Relaxed structures: ZrSnTeS3

In a sheet of ZrSnTeS3, every Zr atom was replaced by Ti or Hf. Each began in the structure of ZrSnTeS3, and the atoms and the in-plane lattice relaxed within its symmetry.

A sheet of ZrSnTeS3, relaxed in HSE06 (our DFT code):
6
Lattice="0 -6.6553 0 3.6694 0 0 0 0 16.2818" pbc="T T F"
Te 0 -4.327 6.35
S 1.835 -1.286 6.779
Sn 0 -6.636 8.002
Zr 1.835 -3.268 8.472
S 1.835 -5.6 9.513
S 0 -2.177 9.73

A sheet of ZrSnTeS3, relaxed in rev-vdW-DF2 (CP2K):
6
Lattice="0 -6.7308 0 3.704 0 0 0 0 16.2818" pbc="T T F"
Te 0 -4.315 6.315
S 1.852 -1.4 6.744
Sn 0 -6.701 7.942
Zr 1.852 -3.291 8.54
S 1.852 -5.621 9.518
S 0 -2.23 9.786

A sheet of TiSnTeS3, relaxed in r2SCAN (our DFT code):
6
Lattice="0 -6.5107 0 3.5748 0 0 0 0 16.3437" pbc="T T F"
Te 0 -4.218 6.501
S 1.787 -1.325 6.914
Sn 0 -0.009 8.184
Ti 1.787 -3.181 8.542
S 1.787 -5.342 9.63
S 0 -2.202 9.768

A sheet of TiSnTeS3, relaxed in PBEsol (our DFT code):
6
Lattice="0 -6.497 0 3.5067 0 0 0 0 16.3437" pbc="T T F"
Te 0 -4.17 6.512
S 1.753 -1.415 6.892
Sn 0 -0.019 8.14
Ti 1.753 -3.163 8.595
S 1.753 -5.308 9.604
S 0 -2.169 9.797

A sheet of TiSnTeS3, relaxed in HSE06 (our DFT code):
6
Lattice="0 -6.4729 0 3.5611 0 0 0 0 16.3437" pbc="T T F"
Te 0 -4.18 6.518
S 1.781 -1.311 6.919
Sn 0 -0.002 8.185
Ti 1.781 -3.164 8.525
S 1.781 -5.322 9.631
S 0 -2.202 9.761

A sheet of TiSnTeS3, relaxed in rev-vdW-DF2 (CP2K):
6
Lattice="0 -6.584 0 3.5891 0 0 0 0 16.3437" pbc="T T F"
Te 0 -4.227 6.467
S 1.795 -1.43 6.894
Sn 0 -6.582 8.145
Ti 1.795 -3.2 8.593
S 1.795 -5.344 9.635
S 0 -2.262 9.805

A sheet of HfSnTeS3, relaxed in r2SCAN (our DFT code):
6
Lattice="0 -6.6309 0 3.6877 0 0 0 0 16.4086" pbc="T T F"
Te 0 -4.315 6.495
S 1.844 -1.272 6.935
Sn 0 -6.612 8.186
Hf 1.844 -3.258 8.582
S 1.844 -5.544 9.689
S 0 -2.208 9.856

A sheet of HfSnTeS3, relaxed in PBEsol (our DFT code):
6
Lattice="0 -6.6051 0 3.6185 0 0 0 0 16.4086" pbc="T T F"
Te 0 -4.258 6.5
S 1.809 -1.348 6.908
Sn 0 -6.593 8.14
Hf 1.809 -3.235 8.635
S 1.809 -5.518 9.666
S 0 -2.166 9.895

A sheet of HfSnTeS3, relaxed in HSE06 (our DFT code):
6
Lattice="0 -6.6319 0 3.6631 0 0 0 0 16.4086" pbc="T T F"
Te 0 -4.317 6.497
S 1.832 -1.276 6.938
Sn 0 -6.608 8.175
Hf 1.832 -3.254 8.59
S 1.832 -5.555 9.677
S 0 -2.201 9.867

A sheet of HfSnTeS3, relaxed in rev-vdW-DF2 (CP2K):
6
Lattice="0 -6.6877 0 3.688 0 0 0 0 16.4086" pbc="T T F"
Te 0 -4.289 6.458
S 1.844 -1.379 6.909
Sn 0 -6.642 8.123
Hf 1.844 -3.266 8.645
S 1.844 -5.554 9.688
S 0 -2.277 9.919

A sheet of TiSnTeS3, held on the lattice of ZrSnTeS3, relaxed in r2SCAN (our DFT code):
6
Lattice="0 -6.6744 0 3.6981 0 0 0 0 16.2818" pbc="T T F"
Te 0 -4.301 6.429
S 1.849 -1.356 6.844
Sn 0 0 8.04
Ti 1.849 -3.267 8.454
S 1.849 -5.476 9.467
S 0 -2.285 9.612

A sheet of TiSnTeS3, held on the lattice of ZrSnTeS3, relaxed in PBEsol (our DFT code):
6
Lattice="0 -6.6068 0 3.6469 0 0 0 0 16.2818" pbc="T T F"
Te 0 -4.21 6.445
S 1.823 -1.449 6.812
Sn 0 -0.025 8.003
Ti 1.823 -3.218 8.508
S 1.823 -5.394 9.438
S 0 -2.22 9.64

A sheet of TiSnTeS3, held on the lattice of ZrSnTeS3, relaxed in HSE06 (our DFT code):
6
Lattice="0 -6.643 0 3.6748 0 0 0 0 16.2818" pbc="T T F"
Te 0 -4.269 6.443
S 1.837 -1.347 6.852
Sn 0 -6.632 8.039
Ti 1.837 -3.251 8.438
S 1.837 -5.463 9.464
S 0 -2.289 9.609

A sheet of TiSnTeS3, held on the lattice of ZrSnTeS3, relaxed in rev-vdW-DF2 (CP2K):
6
Lattice="0 -6.7029 0 3.7214 0 0 0 0 16.2818" pbc="T T F"
Te 0 -4.269 6.39
S 1.861 -1.469 6.814
Sn 0 -6.7 8.005
Ti 1.861 -3.261 8.506
S 1.861 -5.432 9.476
S 0 -2.33 9.655
